Relaxed structures: Ga3P2As

Biaxial strain was applied to Ga3P2As in the (001) plane. Positive strain is tensile. The atoms and the rest of the lattice relaxed, so that the only stress is the imposed one.

Ga3P2As (I-4m2), relaxed in SCAN (VASP):
{"group": "I-4m2", "cell": {"a": 3.904, "c": 16.533}, "sites": [["As", "2d", 0, 0.5, 0.75], ["Ga", "2b", 0, 0, 0.5], ["Ga", "4e", 0, 0, 0.1629], ["P", "4f", 0, 0.5, 0.0815]]}

Ga3P2As (I-4m2), -1% biaxial strain in the (001) plane, relaxed in r2SCAN (VASP):
{"group": "I-4m2", "cell": {"a": 3.866, "c": 16.688}, "sites": [["As", "2d", 0, 0.5, 0.75], ["Ga", "2b", 0, 0, 0.5], ["Ga", "4e", 0, 0, 0.1627], ["P", "4f", 0, 0.5, 0.0814]]}

Ga3P2As (I-4m2), -1% biaxial strain in the (001) plane, relaxed in PBEsol (Quantum ESPRESSO):
{"group": "I-4m2", "cell": {"a": 3.86, "c": 16.655}, "sites": [["As", "2d", 0, 0.5, 0.75], ["Ga", "2b", 0, 0, 0.5], ["Ga", "4e", 0, 0, 0.1625], ["P", "4f", 0, 0.5, 0.0813]]}

Ga3P2As (I-4m2), -1% biaxial strain in the (001) plane, relaxed in SCAN (VASP):
{"group": "I-4m2", "cell": {"a": 3.865, "c": 16.682}, "sites": [["As", "2d", 0, 0.5, 0.75], ["Ga", "2b", 0, 0, 0.5], ["Ga", "4e", 0, 0, 0.1628], ["P", "4f", 0, 0.5, 0.0815]]}

Ga3P2As (I-4m2), -1% biaxial strain in the (001) plane, relaxed in HSE06 (VASP):
{"group": "I-4m2", "cell": {"a": 3.87, "c": 16.733}, "sites": [["As", "2d", 0, 0.5, 0.75], ["Ga", "2b", 0, 0, 0.5], ["Ga", "4e", 0, 0, 0.1628], ["P", "4f", 0, 0.5, 0.0815]]}

Ga3P2As (I-4m2), -2% biaxial strain in the (001) plane, relaxed in r2SCAN (VASP):
{"group": "I-4m2", "cell": {"a": 3.827, "c": 16.827}, "sites": [["As", "2d", 0, 0.5, 0.75], ["Ga", "2b", 0, 0, 0.5], ["Ga", "4e", 0, 0, 0.1628], ["P", "4f", 0, 0.5, 0.0815]]}

Ga3P2As (I-4m2), -2% biaxial strain in the (001) plane, relaxed in PBEsol (Quantum ESPRESSO):
{"group": "I-4m2", "cell": {"a": 3.821, "c": 16.801}, "sites": [["As", "2d", 0, 0.5, 0.75], ["Ga", "2b", 0, 0, 0.5], ["Ga", "4e", 0, 0, 0.1625], ["P", "4f", 0, 0.5, 0.0814]]}

Ga3P2As (I-4m2), -2% biaxial strain in the (001) plane, relaxed in SCAN (VASP):
{"group": "I-4m2", "cell": {"a": 3.826, "c": 16.831}, "sites": [["As", "2d", 0, 0.5, 0.75], ["Ga", "2b", 0, 0, 0.5], ["Ga", "4e", 0, 0, 0.1627], ["P", "4f", 0, 0.5, 0.0815]]}

Ga3P2As (I-4m2), -2% biaxial strain in the (001) plane, relaxed in HSE06 (VASP):
{"group": "I-4m2", "cell": {"a": 3.831, "c": 16.878}, "sites": [["As", "2d", 0, 0.5, 0.75], ["Ga", "2b", 0, 0, 0.5], ["Ga", "4e", 0, 0, 0.1628], ["P", "4f", 0, 0.5, 0.0815]]}

Ga3P2As (I-4m2), -3% biaxial strain in the (001) plane, relaxed in r2SCAN (VASP):
{"group": "I-4m2", "cell": {"a": 3.788, "c": 16.967}, "sites": [["As", "2d", 0, 0.5, 0.75], ["Ga", "2b", 0, 0, 0.5], ["Ga", "4e", 0, 0, 0.1628], ["P", "4f", 0, 0.5, 0.0815]]}

Ga3P2As (I-4m2), -3% biaxial strain in the (001) plane, relaxed in PBEsol (Quantum ESPRESSO):
{"group": "I-4m2", "cell": {"a": 3.782, "c": 16.945}, "sites": [["As", "2d", 0, 0.5, 0.75], ["Ga", "2b", 0, 0, 0.5], ["Ga", "4e", 0, 0, 0.1626], ["P", "4f", 0, 0.5, 0.0814]]}

Ga3P2As (I-4m2), -3% biaxial strain in the (001) plane, relaxed in SCAN (VASP):
{"group": "I-4m2", "cell": {"a": 3.787, "c": 16.971}, "sites": [["As", "2d", 0, 0.5, 0.75], ["Ga", "2b", 0, 0, 0.5], ["Ga", "4e", 0, 0, 0.1626], ["P", "4f", 0, 0.5, 0.0815]]}

Ga3P2As (I-4m2), -3% biaxial strain in the (001) plane, relaxed in HSE06 (VASP):
{"group": "I-4m2", "cell": {"a": 3.792, "c": 17.009}, "sites": [["As", "2d", 0, 0.5, 0.75], ["Ga", "2b", 0, 0, 0.5], ["Ga", "4e", 0, 0, 0.1628], ["P", "4f", 0, 0.5, 0.0815]]}

Ga3P2As (I-4m2), -3% biaxial strain in the (001) plane, other dimensions held, relaxed in r2SCAN (VASP):
{"group": "I-4m2", "cell": {"a": 3.788, "c": 16.547}, "sites": [["As", "2d", 0, 0.5, 0.75], ["Ga", "2b", 0, 0, 0.5], ["Ga", "4e", 0, 0, 0.1627], ["P", "4f", 0, 0.5, 0.0814]]}

Ga3P2As (I-4m2), -3% biaxial strain in the (001) plane, other dimensions held, relaxed in PBEsol (Quantum ESPRESSO):
{"group": "I-4m2", "cell": {"a": 3.782, "c": 16.506}, "sites": [["As", "2d", 0, 0.5, 0.75], ["Ga", "2b", 0, 0, 0.5], ["Ga", "4e", 0, 0, 0.1625], ["P", "4f", 0, 0.5, 0.0813]]}

Ga3P2As (I-4m2), -3% biaxial strain in the (001) plane, other dimensions held, relaxed in SCAN (VASP):
{"group": "I-4m2", "cell": {"a": 3.787, "c": 16.532}, "sites": [["As", "2d", 0, 0.5, 0.75], ["Ga", "2b", 0, 0, 0.5], ["Ga", "4e", 0, 0, 0.1629], ["P", "4f", 0, 0.5, 0.0816]]}

Ga3P2As (I-4m2), -3% biaxial strain in the (001) plane, other dimensions held, relaxed in HSE06 (VASP):
{"group": "I-4m2", "cell": {"a": 3.792, "c": 16.597}, "sites": [["As", "2d", 0, 0.5, 0.75], ["Ga", "2b", 0, 0, 0.5], ["Ga", "4e", 0, 0, 0.1628], ["P", "4f", 0, 0.5, 0.0815]]}
